Relaxed structures: MgSiO3

Films of MgSiO3 were cut with (0001) or (10-11) faces. Each has the bulk's composition, and bare surfaces. Indices refer to the conventional cell of the ordered crystal (R-3). The in-plane lattice was held at the bulk's, and all atoms relaxed.

The (0001) surface of MgSiO3 (R-3), 9.1 Å film, relaxed in PBE (GPAW):
20
Lattice="4.7964 0 0 -2.3982 4.1538 0 0 0 21.3919" pbc="T T F"
Mg 2.398 1.385 6.971
O -0.545 1.4 7.369
O 1.458 2.982 7.369
O -0.914 3.926 7.369
Si 0 0 8.297
Si 0 2.769 8.423
O 0.628 1.346 9.395
O -1.547 2.938 9.395
O 0.919 4.025 9.395
Mg 2.398 1.385 10.362
Mg 0 0 11.03
O 1.771 0.039 11.996
O 3.877 1.514 11.996
O 1.547 2.601 11.996
Si 0 2.769 12.969
Si 2.398 1.385 13.095
O 0.914 1.613 14.023
O -1.458 2.556 14.023
O 0.545 4.139 14.023
Mg 0 0 14.421

The (10-11) surface of MgSiO3 (R-3), 7.9 Å film, relaxed in PBE (GPAW):
20
Lattice="5.3501 -0.0015 0 -2.1488 4.2881 0 0 0 20.4357" pbc="T T F"
O 1.106 2.738 6.463
Mg 1.036 0.794 6.844
O 3.48 2.993 7.469
Si 1.797 3.551 7.711
O 2.598 0.438 8.02
O 4.864 0.823 8.259
Si 3.515 1.848 8.809
O 1.794 2.571 9.134
Mg 1.128 0.545 9.583
O -1.015 2.873 10.003
O 3.162 0.885 10.433
Mg 1.019 3.213 10.852
O 0.353 1.187 11.301
Si 3.982 1.909 11.627
O 2.633 2.933 12.176
O -0.451 3.32 12.415
Si 0.349 0.207 12.724
O 4.016 0.764 12.967
Mg 1.111 2.964 13.592
O 1.041 1.02 13.972
